Relaxed structures: ScPO4

Films of ScPO4 with (110) faces were cut to different thicknesses. Each has the bulk's composition, and bare surfaces. The in-plane lattice was held at the bulk's, and all atoms relaxed.

The (110) surface of ScPO4 (I41/amd), 4.7 Å film, relaxed in PBE (VASP):
12
Lattice="5.5442 0 0 -2.4793 4.959 0 0 0 17.0495" pbc="T T F"
O 4.269 1.148 6.419
O -1.204 3.811 6.419
P -1.24 2.479 7.199
Sc 2.772 0 7.5
O 3.003 2.229 8.093
O 0.062 2.73 8.093
O 1.302 0.25 8.957
O 1.763 4.709 8.957
Sc 1.532 2.479 9.55
P 0 0 9.851
O 0.035 1.331 10.63
O 3.029 3.628 10.63

The (110) surface of ScPO4 (I41/amd), 7.1 Å film, relaxed in PBE (VASP):
18
Lattice="5.5442 0 0 -2.4793 4.959 0 0 0 19.4076" pbc="T T F"
O 4.28 1.153 6.441
O -1.215 3.806 6.441
P -1.24 2.479 7.243
Sc 2.772 0 7.467
O 3.019 2.195 8.14
O 0.046 2.764 8.14
O 1.249 0.378 8.871
O 1.816 4.581 8.871
P 0 0 9.704
Sc 1.532 2.479 9.704
O -0.22 1.286 10.536
O 3.285 3.673 10.536
O 2.452 1.277 11.268
O 0.613 3.682 11.268
Sc -1.24 2.479 11.941
P 2.772 0 12.165
O 3.948 0.615 12.967
O -0.883 4.344 12.967

The (110) surface of ScPO4 (I41/amd), 9.4 Å film, relaxed in PBE (VASP):
24
Lattice="5.5442 0 0 -2.4793 4.959 0 0 0 21.7657" pbc="T T F"
O 4.277 1.151 6.435
O -1.212 3.808 6.435
P -1.24 2.479 7.233
Sc 2.772 0 7.471
O 3.016 2.202 8.128
O 0.049 2.757 8.128
O 1.252 0.367 8.883
O 1.813 4.592 8.883
P 0 0 9.729
Sc 1.532 2.479 9.674
O -0.186 1.286 10.566
O 3.25 3.673 10.566
O 2.587 1.286 11.2
O 0.478 3.673 11.2
P 2.772 0 12.037
Sc -1.24 2.479 12.092
O 4.024 0.367 12.883
O -0.959 4.592 12.883
O 0.244 2.202 13.637
O 2.821 2.757 13.637
Sc 0 0 14.295
P 1.532 2.479 14.533
O 1.505 1.151 15.33
O 1.56 3.808 15.33
